Relaxed structures: CdHg4Se2Te3

In CdHg4Se2Te3, every Cd atom was replaced by Mg, Zn or Pb. Each began in the structure of CdHg4Se2Te3, and the atoms and the lattice relaxed within its symmetry.

CdHg4Se2Te3 (I-4m2), relaxed in rev-vdW-DF2 (VASP):
{"group": "I-4m2", "cell": {"a": 4.584, "c": 31.801}, "sites": [["Cd", "2b", 0, 0, 0.5], ["Hg", "4e", 0, 0, 0.1049], ["Hg", "4e", 0, 0, 0.3024], ["Se", "4f", 0, 0.5, 0.6512], ["Te", "2c", 0, 0.5, 0.25], ["Te", "4f", 0, 0.5, 0.0522]]}

CdHg4Se2Te3 (I-4m2), relaxed in N12 (VASP):
{"group": "I-4m2", "cell": {"a": 4.552, "c": 31.756}, "sites": [["Cd", "2b", 0, 0, 0.5], ["Hg", "4e", 0, 0, 0.1046], ["Hg", "4e", 0, 0, 0.3023], ["Se", "4f", 0, 0.5, 0.6511], ["Te", "2c", 0, 0.5, 0.25], ["Te", "4f", 0, 0.5, 0.052]]}

CdHg4Se2Te3 (I-4m2), relaxed in r2SCAN+rVV10 (our DFT code):
{"group": "I-4m2", "cell": {"a": 4.535, "c": 31.491}, "sites": [["Cd", "2b", 0, 0, 0.5], ["Hg", "4e", 0, 0, 0.1053], ["Hg", "4e", 0, 0, 0.3024], ["Se", "4f", 0, 0.5, 0.6514], ["Te", "2c", 0, 0.5, 0.25], ["Te", "4f", 0, 0.5, 0.0526]]}

CdHg4Se2Te3 (I-4m2), relaxed in HISS (our DFT code):
{"group": "I-4m2", "cell": {"a": 4.51, "c": 31.706}, "sites": [["Cd", "2b", 0, 0, 0.5], ["Hg", "4e", 0, 0, 0.1051], ["Hg", "4e", 0, 0, 0.3022], ["Se", "4f", 0, 0.5, 0.6514], ["Te", "2c", 0, 0.5, 0.25], ["Te", "4f", 0, 0.5, 0.0528]]}

CdHg4Se2Te3 (I-4m2), relaxed in HSE06 (our DFT code):
{"group": "I-4m2", "cell": {"a": 4.541, "c": 31.92}, "sites": [["Cd", "2b", 0, 0, 0.5], ["Hg", "4e", 0, 0, 0.105], ["Hg", "4e", 0, 0, 0.3022], ["Se", "4f", 0, 0.5, 0.6514], ["Te", "2c", 0, 0.5, 0.25], ["Te", "4f", 0, 0.5, 0.0526]]}

CdHg4Se2Te3 (I-4m2), relaxed in LDA (SIESTA):
{"group": "I-4m2", "cell": {"a": 4.451, "c": 30.618}, "sites": [["Cd", "2b", 0, 0, 0.5], ["Hg", "4e", 0, 0, 0.1056], ["Hg", "4e", 0, 0, 0.3025], ["Se", "4f", 0, 0.5, 0.6516], ["Te", "2c", 0, 0.5, 0.25], ["Te", "4f", 0, 0.5, 0.0531]]}

MgHg4Se2Te3 (I-4m2), relaxed in r2SCAN (our DFT code):
{"group": "I-4m2", "cell": {"a": 4.55, "c": 31.618}, "sites": [["Hg", "4e", 0, 0, 0.104], ["Hg", "4e", 0, 0, 0.3028], ["Mg", "2b", 0, 0, 0.5], ["Se", "4f", 0, 0.5, 0.6506], ["Te", "2c", 0, 0.5, 0.25], ["Te", "4f", 0, 0.5, 0.0508]]}

MgHg4Se2Te3 (I-4m2), relaxed in N12 (VASP):
{"group": "I-4m2", "cell": {"a": 4.539, "c": 31.624}, "sites": [["Hg", "4e", 0, 0, 0.1033], ["Hg", "4e", 0, 0, 0.3028], ["Mg", "2b", 0, 0, 0.5], ["Se", "4f", 0, 0.5, 0.6502], ["Te", "2c", 0, 0.5, 0.25], ["Te", "4f", 0, 0.5, 0.0501]]}

MgHg4Se2Te3 (I-4m2), relaxed in r2SCAN+rVV10 (our DFT code):
{"group": "I-4m2", "cell": {"a": 4.525, "c": 31.375}, "sites": [["Hg", "4e", 0, 0, 0.1043], ["Hg", "4e", 0, 0, 0.3028], ["Mg", "2b", 0, 0, 0.5], ["Se", "4f", 0, 0.5, 0.6507], ["Te", "2c", 0, 0.5, 0.25], ["Te", "4f", 0, 0.5, 0.051]]}

MgHg4Se2Te3 (I-4m2), relaxed in HISS (our DFT code):
{"group": "I-4m2", "cell": {"a": 4.499, "c": 31.624}, "sites": [["Hg", "4e", 0, 0, 0.1043], ["Hg", "4e", 0, 0, 0.3025], ["Mg", "2b", 0, 0, 0.5], ["Se", "4f", 0, 0.5, 0.6509], ["Te", "2c", 0, 0.5, 0.25], ["Te", "4f", 0, 0.5, 0.0515]]}

MgHg4Se2Te3 (I-4m2), relaxed in HSE06 (our DFT code):
{"group": "I-4m2", "cell": {"a": 4.529, "c": 31.8}, "sites": [["Hg", "4e", 0, 0, 0.1039], ["Hg", "4e", 0, 0, 0.3026], ["Mg", "2b", 0, 0, 0.5], ["Se", "4f", 0, 0.5, 0.6506], ["Te", "2c", 0, 0.5, 0.25], ["Te", "4f", 0, 0.5, 0.051]]}

MgHg4Se2Te3 (I-4m2), relaxed in LDA (SIESTA):
{"group": "I-4m2", "cell": {"a": 4.464, "c": 30.378}, "sites": [["Hg", "4e", 0, 0, 0.1052], ["Hg", "4e", 0, 0, 0.3026], ["Mg", "2b", 0, 0, 0.5], ["Se", "4f", 0, 0.5, 0.6514], ["Te", "2c", 0, 0.5, 0.25], ["Te", "4f", 0, 0.5, 0.0526]]}

ZnHg4Se2Te3 (I-4m2), relaxed in N12 (VASP):
{"group": "I-4m2", "cell": {"a": 4.477, "c": 31.518}, "sites": [["Hg", "4e", 0, 0, 0.1001], ["Hg", "4e", 0, 0, 0.3039], ["Se", "4f", 0, 0.5, 0.6481], ["Te", "2c", 0, 0.5, 0.25], ["Te", "4f", 0, 0.5, 0.0457], ["Zn", "2b", 0, 0, 0.5]]}

ZnHg4Se2Te3 (I-4m2), relaxed in r2SCAN+rVV10 (our DFT code):
{"group": "I-4m2", "cell": {"a": 4.452, "c": 31.354}, "sites": [["Hg", "4e", 0, 0, 0.1004], ["Hg", "4e", 0, 0, 0.3041], ["Se", "4f", 0, 0.5, 0.6481], ["Te", "2c", 0, 0.5, 0.25], ["Te", "4f", 0, 0.5, 0.0459], ["Zn", "2b", 0, 0, 0.5]]}

ZnHg4Se2Te3 (I-4m2), relaxed in HISS (our DFT code):
{"group": "I-4m2", "cell": {"a": 4.442, "c": 31.409}, "sites": [["Hg", "4e", 0, 0, 0.1006], ["Hg", "4e", 0, 0, 0.3038], ["Se", "4f", 0, 0.5, 0.6484], ["Te", "2c", 0, 0.5, 0.25], ["Te", "4f", 0, 0.5, 0.0466], ["Zn", "2b", 0, 0, 0.5]]}

ZnHg4Se2Te3 (I-4m2), relaxed in HSE06 (our DFT code):
{"group": "I-4m2", "cell": {"a": 4.473, "c": 31.632}, "sites": [["Hg", "4e", 0, 0, 0.1006], ["Hg", "4e", 0, 0, 0.3038], ["Se", "4f", 0, 0.5, 0.6484], ["Te", "2c", 0, 0.5, 0.25], ["Te", "4f", 0, 0.5, 0.0465], ["Zn", "2b", 0, 0, 0.5]]}

ZnHg4Se2Te3 (I-4m2), relaxed in LDA (SIESTA):
{"group": "I-4m2", "cell": {"a": 4.38, "c": 30.416}, "sites": [["Hg", "4e", 0, 0, 0.1007], ["Hg", "4e", 0, 0, 0.3041], ["Se", "4f", 0, 0.5, 0.6483], ["Te", "2c", 0, 0.5, 0.25], ["Te", "4f", 0, 0.5, 0.0463], ["Zn", "2b", 0, 0, 0.5]]}

PbHg4Se2Te3 (I-4m2), unstable to distortion according to a learned potential, relaxed in rev-vdW-DF2 (VASP):
{"group": "I-4m2", "cell": {"a": 4.619, "c": 33.326}, "sites": [["Hg", "4e", 0, 0, 0.1134], ["Hg", "4e", 0, 0, 0.2995], ["Pb", "2b", 0, 0, 0.5], ["Se", "4f", 0, 0.5, 0.6569], ["Te", "2c", 0, 0.5, 0.25], ["Te", "4f", 0, 0.5, 0.0634]]}

PbHg4Se2Te3 (I-4m2), unstable to distortion according to a learned potential, relaxed in N12 (VASP):
{"group": "I-4m2", "cell": {"a": 4.6, "c": 33.146}, "sites": [["Hg", "4e", 0, 0, 0.1129], ["Hg", "4e", 0, 0, 0.2994], ["Pb", "2b", 0, 0, 0.5], ["Se", "4f", 0, 0.5, 0.6567], ["Te", "2c", 0, 0.5, 0.25], ["Te", "4f", 0, 0.5, 0.0632]]}

PbHg4Se2Te3 (I-4m2), unstable to distortion according to a learned potential, relaxed in r2SCAN+rVV10 (our DFT code):
{"group": "I-4m2", "cell": {"a": 4.564, "c": 33.094}, "sites": [["Hg", "4e", 0, 0, 0.114], ["Hg", "4e", 0, 0, 0.2994], ["Pb", "2b", 0, 0, 0.5], ["Se", "4f", 0, 0.5, 0.6572], ["Te", "2c", 0, 0.5, 0.25], ["Te", "4f", 0, 0.5, 0.064]]}

PbHg4Se2Te3 (I-4m2), unstable to distortion according to a learned potential, relaxed in HISS (our DFT code):
{"group": "I-4m2", "cell": {"a": 4.546, "c": 33.277}, "sites": [["Hg", "4e", 0, 0, 0.1136], ["Hg", "4e", 0, 0, 0.2993], ["Pb", "2b", 0, 0, 0.5], ["Se", "4f", 0, 0.5, 0.6571], ["Te", "2c", 0, 0.5, 0.25], ["Te", "4f", 0, 0.5, 0.064]]}

PbHg4Se2Te3 (I-4m2), unstable to distortion according to a learned potential, relaxed in HSE06 (our DFT code):
{"group": "I-4m2", "cell": {"a": 4.581, "c": 33.436}, "sites": [["Hg", "4e", 0, 0, 0.1134], ["Hg", "4e", 0, 0, 0.2993], ["Pb", "2b", 0, 0, 0.5], ["Se", "4f", 0, 0.5, 0.6569], ["Te", "2c", 0, 0.5, 0.25], ["Te", "4f", 0, 0.5, 0.0637]]}

PbHg4Se2Te3 (I-4m2), unstable to distortion according to a learned potential, relaxed in LDA (SIESTA):
{"group": "I-4m2", "cell": {"a": 4.523, "c": 31.671}, "sites": [["Hg", "4e", 0, 0, 0.1145], ["Hg", "4e", 0, 0, 0.2995], ["Pb", "2b", 0, 0, 0.5], ["Se", "4f", 0, 0.5, 0.6578], ["Te", "2c", 0, 0.5, 0.25], ["Te", "4f", 0, 0.5, 0.0654]]}

ZnHg4Se2Te3 (I-4m2), held on the lattice of CdHg4Se2Te3, relaxed in r2SCAN (our DFT code):
{"group": "I-4m2", "cell": {"a": 4.561, "c": 31.759}, "sites": [["Hg", "4e", 0, 0, 0.1004], ["Hg", "4e", 0, 0, 0.304], ["Se", "4f", 0, 0.5, 0.6482], ["Te", "2c", 0, 0.5, 0.25], ["Te", "4f", 0, 0.5, 0.046], ["Zn", "2b", 0, 0, 0.5]]}

ZnHg4Se2Te3 (I-4m2), held on the lattice of CdHg4Se2Te3, relaxed in N12 (VASP):
{"group": "I-4m2", "cell": {"a": 4.552, "c": 31.757}, "sites": [["Hg", "4e", 0, 0, 0.1001], ["Hg", "4e", 0, 0, 0.3038], ["Se", "4f", 0, 0.5, 0.6481], ["Te", "2c", 0, 0.5, 0.25], ["Te", "4f", 0, 0.5, 0.0458], ["Zn", "2b", 0, 0, 0.5]]}

ZnHg4Se2Te3 (I-4m2), held on the lattice of CdHg4Se2Te3, relaxed in r2SCAN+rVV10 (our DFT code):
{"group": "I-4m2", "cell": {"a": 4.535, "c": 31.49}, "sites": [["Hg", "4e", 0, 0, 0.1005], ["Hg", "4e", 0, 0, 0.304], ["Se", "4f", 0, 0.5, 0.6482], ["Te", "2c", 0, 0.5, 0.25], ["Te", "4f", 0, 0.5, 0.0461], ["Zn", "2b", 0, 0, 0.5]]}

ZnHg4Se2Te3 (I-4m2), held on the lattice of CdHg4Se2Te3, relaxed in HISS (our DFT code):
{"group": "I-4m2", "cell": {"a": 4.51, "c": 31.706}, "sites": [["Hg", "4e", 0, 0, 0.1007], ["Hg", "4e", 0, 0, 0.3036], ["Se", "4f", 0, 0.5, 0.6485], ["Te", "2c", 0, 0.5, 0.25], ["Te", "4f", 0, 0.5, 0.0468], ["Zn", "2b", 0, 0, 0.5]]}

ZnHg4Se2Te3 (I-4m2), held on the lattice of CdHg4Se2Te3, relaxed in HSE06 (our DFT code):
{"group": "I-4m2", "cell": {"a": 4.541, "c": 31.92}, "sites": [["Hg", "4e", 0, 0, 0.1006], ["Hg", "4e", 0, 0, 0.3036], ["Se", "4f", 0, 0.5, 0.6484], ["Te", "2c", 0, 0.5, 0.25], ["Te", "4f", 0, 0.5, 0.0466], ["Zn", "2b", 0, 0, 0.5]]}

ZnHg4Se2Te3 (I-4m2), held on the lattice of CdHg4Se2Te3, relaxed in LDA (SIESTA):
{"group": "I-4m2", "cell": {"a": 4.451, "c": 30.619}, "sites": [["Hg", "4e", 0, 0, 0.1007], ["Hg", "4e", 0, 0, 0.304], ["Se", "4f", 0, 0.5, 0.6483], ["Te", "2c", 0, 0.5, 0.25], ["Te", "4f", 0, 0.5, 0.0465], ["Zn", "2b", 0, 0, 0.5]]}
